Mg2MnAlO5 (Ima2)

The starting structure is that of Ca2Al2O5 (Ima2), with the Al on one of its sites replaced by Mn, and Ca replaced by Mg.

VASP relaxed the atoms and the lattice in PBE+U, with PBE PAW potentials (O, Mg, Al, Mn_pv), a 520 eV cutoff, Gaussian smearing of 0.05 eV, U = 3.9 eV on Mn d and 5×5×5 k-points along the computed cell's own vectors. r2SCAN was run once at that geometry, with no U, from the same starting spins. The spins are collinear and spin–orbit coupling is left out, so no moment has an orbital part. An atom's moment is the part within a sphere round it, so the atoms' moments needn't add up to the cell's. In a test, such moments on V to Ni lay typically 0.2 to 0.4 μB from measured ordered moments. In a test, a search of spin orders like the one below ended with antiparallel spins for three in four known antiferromagnets, and with parallel ones for seven in eight ferromagnets.

Computing times, on virtual CPUs of a shared server
Method | k-points | Work | Runs | Total CPU time
PBE+U (VASP) | 5×5×5 | 1 cell of 18 atoms, relaxed | 4 | 32 min
r2SCAN (VASP) | 5×5×5 | 1 cell of 18 atoms, fixed geometry | 1 | 24 min
A total includes any relaxation, mostly from another method's geometry, and further runs for band edges, spin states, other properties or references, whose cells and meshes can differ.

The PBE+U formation energy is against the pure elements, each relaxed by the same method but with no U on Mn. It includes the fitted corrections of Wang et al. (2021) that the Materials Project uses: −0.687 eV for each O and −1.668 eV for each Mn. In a test on known compounds, such values lay typically 0.05 eV per atom from measured enthalpies, and over 0.18 in one case of ten. It doesn't show whether the crystal is stable against other compounds.

The crystal is orthorhombic (Ima2). Its 18-atom cell in POSCAR format:
Mg2MnAlO5
1.0
0 0 5.1853
0 5.1368 0
-7.1321 2.5684 2.5927
O Mg Al Mn
10 4 2 2
Direct
0.8093 0.2816 0.907
0.7164 0.7184 0.093
0.3093 0.3114 0.907
0.2164 0.6886 0.093
0.6311 0.6053 0.5
0.1311 0.3947 0.5
0.2761 0.9826 0.2988
0.575 0.0174 0.7012
0.075 0.7815 0.7012
0.7761 0.2185 0.2988
0.919 0.8783 0.2474
0.1665 0.1217 0.7526
0.419 0.3743 0.2474
0.6665 0.6257 0.7526
0.2902 0.7191 0.5
0.7902 0.2809 0.5
0.0077 0.5 0
0.5077 0 0

Spin moments in μB, in the same order of atoms:
PBE+U: −0.04 −0.04 −0.04 −0.04 0.00 0.00 0.04 0.04 0.04 0.04 0.00 0.00 0.00 0.00 0.00 0.00 3.87 3.87
r2SCAN: 0.00 0.00 0.00 0.00 0.00 0.00 0.05 0.05 0.05 0.05 0.00 0.00 0.00 0.00 0.00 0.00 3.74 3.74

Net spin moment of the 18-atom cell: PBE+U gives 8.00 μB, r2SCAN gives 7.99 μB
Formation energy: PBE+U gives −2.770 eV/atom
Volume: PBE+U gives 10.55 Å³ per atom

In PBE+U the state given has parallel spins, and a gap at the computed k-points. Its spins started with sizes of 5 μB on Mn. The crystal was first relaxed from a start with parallel spins, and one other pattern of signs was then tried at that geometry. The first state is the one given. The other had antiparallel spins that cancel, and lay 32 meV per atom of Mn above it. An order that wasn't tried may lie lower. The relaxation kept the symmetry of the atoms and their starting spins. Any distortions of under 0.02 Å were then averaged out.